Relaxed structures: GeSi3C3Sn

One point defect at a time was put into strained GeSi3C3Sn: C vacancy (site 1 of 3); Ge vacancy. The perfect cell has 32 atoms. Its lattice was held, and the atoms relaxed.

GeSi3C3Sn (P3m1), under -1.5% of biaxial strain in the (0001) plane (on the ordered crystal's own axes), relaxed in PBEsol (VASP):
{"group": "P3m1", "cell": {"a": 3.302, "c": 11.494}, "sites": [["C", "1a", 0, 0, 0.4925], ["C", "1b", "1/3", "2/3", 0.2789], ["C", "1c", "2/3", "1/3", 0.7047], ["Ge", "1a", 0, 0, 0.0064], ["Si", "1a", 0, 0, 0.3288], ["Si", "1b", "1/3", "2/3", 0.1152], ["Si", "1c", "2/3", "1/3", 0.5426], ["Sn", "1a", 0, 0, 0.7789]]}

A neutral C vacancy (site 1 of 3) in GeSi3C3Sn (P3m1), under -1.5% of biaxial strain in the (0001) plane (on the ordered crystal's own axes), 32-atom cell, relaxed in PBEsol (VASP):
{"group": "P3m1", "cell": {"a": 6.604, "c": 11.494}, "sites": [["C", "1b", "1/3", "2/3", 0.7018], ["C", "1c", "2/3", "1/3", 0.4854], ["C", "3d", 0.0028, 0.5014, 0.2722], ["C", "3d", 0.1678, 0.3356, 0.488], ["C", "3d", 0.332, 0.166, 0.7003], ["Ge", "1c", "2/3", "1/3", 0.0063], ["Ge", "3d", 0.1317, 0.2633, 0.0088], ["Si", "1a", 0, 0, 0.226], ["Si", "1b", "1/3", "2/3", 0.5415], ["Si", "1c", "2/3", "1/3", 0.3213], ["Si", "3d", 0.0239, 0.5119, 0.1091], ["Si", "3d", 0.1739, 0.3478, 0.3237], ["Si", "3d", 0.3329, 0.1664, 0.5384], ["Sn", "1c", "2/3", "1/3", 0.7738], ["Sn", "3d", 0.1675, 0.3349, 0.7787]]}

A neutral Ge vacancy in GeSi3C3Sn (P3m1), under -1.5% of biaxial strain in the (0001) plane (on the ordered crystal's own axes), 32-atom cell, relaxed in PBEsol (VASP):
{"group": "P3m1", "cell": {"a": 6.604, "c": 11.494}, "sites": [["C", "1a", 0, 0, 0.4944], ["C", "1b", "1/3", "2/3", 0.2721], ["C", "1c", "2/3", "1/3", 0.7041], ["C", "3d", 0.0004, 0.5002, 0.4903], ["C", "3d", 0.162, 0.324, 0.7074], ["C", "3d", 0.3303, 0.1651, 0.2752], ["Ge", "3d", 0.5139, 0.0279, 0.0076], ["Si", "1a", 0, 0, 0.3331], ["Si", "1b", "1/3", "2/3", 0.1084], ["Si", "1c", "2/3", "1/3", 0.542], ["Si", "3d", 0.1657, 0.3313, 0.5459], ["Si", "3d", 0.2532, 0.1266, 0.1125], ["Si", "3d", 0.5008, 0.0016, 0.3251], ["Sn", "1a", 0, 0, 0.8068], ["Sn", "3d", 0.002, 0.501, 0.7773]]}
